Relaxed structures: SrAl6HfO12

Biaxial strain was applied to SrAl6HfO12 in the (001) plane. Positive strain is tensile. Indices refer to the conventional cell of the ordered crystal (C2). The atoms and the rest of the lattice relaxed, so that the only stress is the imposed one.

SrAl6HfO12 (C2), -1.5% biaxial strain in the (001) plane, relaxed in PBE (VASP):
{"group": "C2", "cell": {"a": 10.207, "b": 8.995, "c": 5.916, "beta": 114.2}, "sites": [["Al", "2a", 0, 0.2057, 0], ["Al", "2b", 0, 0.8032, 0.5], ["Al", "4c", 0.1934, 0.564, 0.945], ["Al", "4c", 0.1948, 0.4343, 0.4469], ["Hf", "2b", 0, 0.1395, 0.5], ["O", "4c", 0.1017, 0.263, 0.3133], ["O", "4c", 0.1106, 0.9439, 0.4481], ["O", "4c", 0.112, 0.7201, 0.7685], ["O", "4c", 0.1132, 0.0992, 0.8951], ["O", "4c", 0.1449, 0.5586, 0.199], ["O", "4c", 0.178, 0.4216, 0.731], ["Sr", "2a", 0, 0.8422, 0]]}

SrAl6HfO12 (C2), -0.75% biaxial strain in the (001) plane, relaxed in PBE (VASP):
{"group": "C2", "cell": {"a": 10.285, "b": 9.064, "c": 5.908, "beta": 114.24}, "sites": [["Al", "2a", 0, 0.2074, 0], ["Al", "2b", 0, 0.802, 0.5], ["Al", "4c", 0.1947, 0.5653, 0.9455], ["Al", "4c", 0.1962, 0.4327, 0.4474], ["Hf", "2b", 0, 0.1364, 0.5], ["O", "4c", 0.1009, 0.2629, 0.3157], ["O", "4c", 0.1099, 0.9424, 0.4491], ["O", "4c", 0.1105, 0.7198, 0.7699], ["O", "4c", 0.1129, 0.1015, 0.8954], ["O", "4c", 0.1468, 0.556, 0.1992], ["O", "4c", 0.1822, 0.4242, 0.7335], ["Sr", "2a", 0, 0.8445, 0]]}

SrAl6HfO12 (C2), +0.75% biaxial strain in the (001) plane, relaxed in PBE (VASP):
{"group": "C2", "cell": {"a": 10.44, "b": 9.201, "c": 5.896, "beta": 114.46}, "sites": [["Al", "2a", 0, 0.2102, 0], ["Al", "2b", 0, 0.8004, 0.5], ["Al", "4c", 0.1967, 0.5676, 0.9451], ["Al", "4c", 0.1989, 0.4298, 0.4473], ["Hf", "2b", 0, 0.1317, 0.5], ["O", "4c", 0.1, 0.2624, 0.3204], ["O", "4c", 0.1072, 0.719, 0.7726], ["O", "4c", 0.1085, 0.9398, 0.4511], ["O", "4c", 0.1125, 0.1062, 0.8961], ["O", "4c", 0.1502, 0.5501, 0.1978], ["O", "4c", 0.1898, 0.4292, 0.7366], ["Sr", "2a", 0, 0.8492, 0]]}

SrAl6HfO12 (C2), +1.5% biaxial strain in the (001) plane, relaxed in PBE (VASP):
{"group": "C2", "cell": {"a": 10.518, "b": 9.269, "c": 5.892, "beta": 114.62}, "sites": [["Al", "2a", 0, 0.2115, 0], ["Al", "2b", 0, 0.7999, 0.5], ["Al", "4c", 0.1975, 0.5686, 0.9445], ["Al", "4c", 0.2001, 0.4284, 0.4468], ["Hf", "2b", 0, 0.1298, 0.5], ["O", "4c", 0.0998, 0.2621, 0.3227], ["O", "4c", 0.1056, 0.7186, 0.7738], ["O", "4c", 0.1078, 0.9388, 0.4521], ["O", "4c", 0.1124, 0.1087, 0.8965], ["O", "4c", 0.1517, 0.5468, 0.1963], ["O", "4c", 0.1935, 0.4317, 0.7376], ["Sr", "2a", 0, 0.8516, 0]]}

SrAl6HfO12 (C2), +1.5% biaxial strain in the (001) plane, other dimensions held, relaxed in PBE (VASP):
{"group": "C2", "cell": {"a": 10.518, "b": 9.269, "c": 5.917, "beta": 114.65}, "sites": [["Al", "2a", 0, 0.2114, 0], ["Al", "2b", 0, 0.7999, 0.5], ["Al", "4c", 0.1974, 0.5685, 0.9434], ["Al", "4c", 0.1999, 0.4285, 0.4456], ["Hf", "2b", 0, 0.1297, 0.5], ["O", "4c", 0.0996, 0.2619, 0.3224], ["O", "4c", 0.1049, 0.7187, 0.7737], ["O", "4c", 0.1078, 0.9389, 0.4524], ["O", "4c", 0.1124, 0.1087, 0.8964], ["O", "4c", 0.1519, 0.5457, 0.1944], ["O", "4c", 0.1933, 0.4326, 0.7354], ["Sr", "2a", 0, 0.852, 0]]}
